Relaxed structures: LiFeSn2O6

Films of LiFeSn2O6 with (001) faces were cut to different thicknesses. Each has the bulk's composition, and bare surfaces. Indices refer to the conventional cell of the ordered crystal (C2/c). The in-plane lattice was held at the bulk's, and all atoms relaxed.

LiFeSn2O6 (C2/c), spin-polarized, not the ground state, relaxed in PBEsol:
{"group": "C2/c", "cell": {"a": 11.468, "b": 7.657, "c": 5.937, "beta": 111.73}, "sites": [["Fe", "4e", 0, 0.4311, 0.75], ["Li", "4e", 0, 0.1861, 0.25], ["O", "8f", 0.0704, 0.3695, 0.1126], ["O", "8f", 0.1488, 0.066, 0.4428], ["O", "8f", 0.1746, 0.3395, 0.7968], ["Sn", "8f", 0.2433, 0.0902, 0.8012]]}

The (001) surface of LiFeSn2O6 (C2/c), 5.5 Å film, spin-polarized, not the ground state, relaxed in HSE06:
20
Lattice="6.8748 0.0718 0 -2.569 6.3772 0 0 0 17.8845" pbc="T T F"
O 1.306 2.752 6.693
O -0.415 5.631 6.759
Sn 2.415 1.297 7.407
Fe 1.015 4.437 7.44
O 4.301 1.039 7.522
O 3.118 4.307 7.771
Sn -1.985 5 7.992
Li 5.864 1.85 8.225
O 0.678 0.563 8.418
O -0.575 3.697 8.519
O 1.261 5.169 9.365
O 2.577 1.926 9.466
Li 4.266 0.711 9.659
Sn 2.67 3.866 9.892
O 4.443 4.63 10.114
O 5.829 1.522 10.362
Fe -0.33 4.43 10.445
Sn 0.839 1.192 10.478
O 1.1 3.235 11.125
O -0.62 6.114 11.191

The (001) surface of LiFeSn2O6 (C2/c), 5.5 Å film, spin-polarized, not the ground state, relaxed in PBEsol:
20
Lattice="6.8946 0 0 -2.6429 6.368 0 0 0 17.8845" pbc="T T F"
O 1.237 2.748 6.689
O -0.466 5.602 6.755
Sn 2.412 1.304 7.404
Fe 0.973 4.432 7.436
O 4.306 0.999 7.494
O 3.066 4.207 7.766
Sn -2.028 4.97 7.998
Li 5.892 1.762 8.176
O 0.646 0.573 8.395
O -0.613 3.65 8.535
O 1.209 5.159 9.349
O 2.592 1.868 9.489
Li 4.241 0.679 9.709
Sn 2.624 3.839 9.887
O 4.424 4.602 10.119
O 5.827 1.443 10.391
Fe -0.377 4.377 10.449
Sn 0.826 1.137 10.48
O 1.061 3.207 11.129
O -0.642 6.061 11.196

The (001) surface of LiFeSn2O6 (C2/c), 5.5 Å film, spin-polarized, not the ground state, relaxed in r2SCAN:
20
Lattice="6.8754 0.0151 0 -2.6216 6.356 0 0 0 17.8845" pbc="T T F"
O 1.248 2.728 6.68
O -0.463 5.6 6.745
Sn 2.407 1.297 7.4
Fe 0.985 4.425 7.43
O 4.296 0.993 7.5
O 3.067 4.23 7.772
Sn -2.015 4.961 7.984
Li 5.88 1.767 8.18
O 0.66 0.556 8.414
O -0.603 3.653 8.519
O 1.216 5.149 9.365
O 2.575 1.89 9.47
Li 4.23 0.694 9.704
Sn 2.628 3.841 9.901
O 4.421 4.587 10.112
O 5.815 1.468 10.384
Sn 0.828 1.149 10.485
Fe -0.372 4.377 10.454
O 1.076 3.202 11.139
O -0.635 6.074 11.204

The (001) surface of LiFeSn2O6 (C2/c), 11.0 Å film, spin-polarized, not the ground state, relaxed in HSE06:
40
Lattice="6.8748 0.0718 0 -2.569 6.3772 0 0 0 23.4" pbc="T T F"
O 4.686 1.847 6.509
O 1.322 2.808 6.922
O -0.157 6.093 7.095
Sn 2.948 1.731 7.178
O 3.142 4.763 7.263
Li -0.581 2.136 7.391
Fe 1.237 4.598 7.526
Sn -1.994 5.295 7.86
O -0.645 3.916 8.358
O 0.195 0.707 8.618
O 3.236 1.954 9.194
O 1.472 4.885 9.501
O 4.455 4.781 10.018
Li 3.832 0.372 10.192
Sn 2.827 3.592 10.159
Fe -0.401 4.276 10.285
Sn 0.381 0.672 10.572
O 0.752 2.686 10.671
O -0.444 6.134 10.988
O 5.406 0.507 11.292
O 2.913 3.263 12.108
O -0.68 3.94 12.412
O 0.692 1.012 12.729
Sn 1.063 3.026 12.828
Fe -0.724 5.798 13.115
Sn 5.492 0.178 13.241
Li 4.487 3.397 13.208
O 1.295 5.366 13.382
O 4.278 5.262 13.899
O 5.083 1.816 14.206
O 1.25 2.99 14.782
O -0.479 6.158 15.042
Sn 0.869 4.78 15.54
Fe 4.513 5.548 15.874
Li 2.026 1.561 16.009
O 2.609 5.384 16.137
Sn 5.371 2.038 16.222
O -0.968 3.982 16.305
O 0.123 0.89 16.478
O 3.633 1.922 16.891

The (001) surface of LiFeSn2O6 (C2/c), 11.0 Å film, spin-polarized, not the ground state, relaxed in PBEsol:
40
Lattice="6.8946 0 0 -2.6429 6.368 0 0 0 23.4" pbc="T T F"
O 4.642 2.016 6.493
O 1.266 2.813 6.917
O -0.183 6.059 7.064
Sn 2.913 1.733 7.184
O 3.042 4.823 7.22
Li -0.609 2.147 7.398
Fe 1.206 4.599 7.508
Sn -2.04 5.272 7.839
O -0.693 3.887 8.383
O 0.259 0.742 8.573
O 3.232 1.931 9.201
O 1.429 4.892 9.484
O 4.412 4.767 10.001
Li 3.842 0.365 10.185
Sn 2.761 3.566 10.174
Fe -0.432 4.273 10.283
Sn 0.388 0.635 10.551
O 0.737 2.687 10.671
O -0.475 6.118 11.003
O 5.406 0.44 11.269
O 2.899 3.222 12.131
O -0.757 3.911 12.397
O 0.674 0.974 12.729
Sn 1.022 3.027 12.849
Fe -0.8 5.757 13.117
Sn 5.544 0.095 13.226
Li 4.463 3.297 13.215
O 1.25 5.263 13.399
O 4.233 5.138 13.916
O 5.073 1.731 14.199
O 1.151 2.92 14.827
O -0.54 6.142 15.017
Sn 0.808 4.757 15.561
Fe 4.456 5.43 15.892
Li 2.019 1.515 16.002
Sn 5.392 1.929 16.216
O 2.62 5.207 16.18
O -1.05 3.97 16.336
O 0.144 0.848 16.483
O 3.663 1.646 16.907

The (001) surface of LiFeSn2O6 (C2/c), 11.0 Å film, spin-polarized, not the ground state, relaxed in r2SCAN:
40
Lattice="6.8754 0.0151 0 -2.6216 6.356 0 0 0 23.4" pbc="T T F"
O 4.671 1.766 6.484
O 1.255 2.77 6.897
O -0.206 6.045 7.087
Sn 2.924 1.74 7.161
O 3.11 4.608 7.278
Li -0.608 2.104 7.396
Fe 1.183 4.56 7.518
Sn -2.027 5.263 7.855
O -0.696 3.858 8.38
O 0.191 0.712 8.597
O 3.223 1.931 9.177
O 1.431 4.878 9.485
O 4.415 4.76 10.029
Li 3.831 0.371 10.18
Sn 2.776 3.559 10.157
Fe -0.431 4.256 10.295
Sn 0.371 0.642 10.562
O 0.752 2.671 10.666
O -0.472 6.122 11.004
O 5.384 0.46 11.289
O 2.906 3.216 12.111
O -0.735 3.895 12.396
O 0.662 0.99 12.734
Sn 1.043 3.02 12.838
Fe -0.776 5.761 13.105
Sn 5.514 0.117 13.243
Li 4.459 3.306 13.22
O 1.253 5.273 13.371
O 4.237 5.155 13.915
O 5.067 1.745 14.223
O 1.224 2.949 14.803
O -0.511 6.159 15.02
Sn 0.82 4.755 15.545
Fe 4.486 5.472 15.882
Li 2.022 1.557 16.004
O 2.559 5.425 16.122
Sn 5.366 1.937 16.239
O -1.001 3.972 16.313
O 0.16 0.892 16.503
O 3.619 1.91 16.916
